Crystal record: CaZn2Ge2 (P4/nmm)

The starting structure is that of CaBe2Ge2 (P4/nmm), with Be replaced by Zn.

Method
Structure relaxed by PBEsol in the program GPAW. Relaxed separately: the machine-learned potential PET-OMAD-S.

Computing times, on virtual CPUs of a shared server
Method | k-points | One run
PBEsol (GPAW) | 8×8×3 | 81 s on 4 CPUs
PET-OMAD-S | n/a | under 1 s on 1 CPU
One run is the wall time to compute the 10-atom cell from scratch, at fixed geometry with those k-points, plus any analysis of its bands, orbitals and charges, which differs between methods.

The density of states is a broadened average over interpolated bands, and can be 20% or more from the value at the Fermi level itself.

Structure
The crystal is tetragonal (P4/nmm). Its primitive cell in extended XYZ format, in Å:
10
Lattice="4.224 0 0 0 4.224 0 0 0 10.5441" pbc="T T T"
Ca 2.112 0 7.891
Ca 0 2.112 2.653
Zn 0 2.112 9.114
Zn 2.112 0 1.43
Zn 2.112 2.112 5.272
Zn 0 0 5.272
Ge 2.112 2.112 0
Ge 0 0 0
Ge 2.112 0 3.834
Ge 0 2.112 6.71

Properties
Formation energy (eV/atom): PBEsol gives −0.359, PET-OMAD-S gives −0.369
Volume per atom (Å³): PBEsol gives 18.81, PET-OMAD-S gives 18.72
Bulk modulus (GPa): PET-OMAD-S gives 67
Density of states at E_F (states/eV per atom): PBEsol gives 0.20

It has no band gap in PBEsol.

Experiment
A sample of this composition has been made, with a cell that fits I4/mmm (quoted by Hlukhyy et al., 2012).

Stability
At 0 K, PET-OMAD-S finds no imaginary vibration in a supercell of 40 atoms.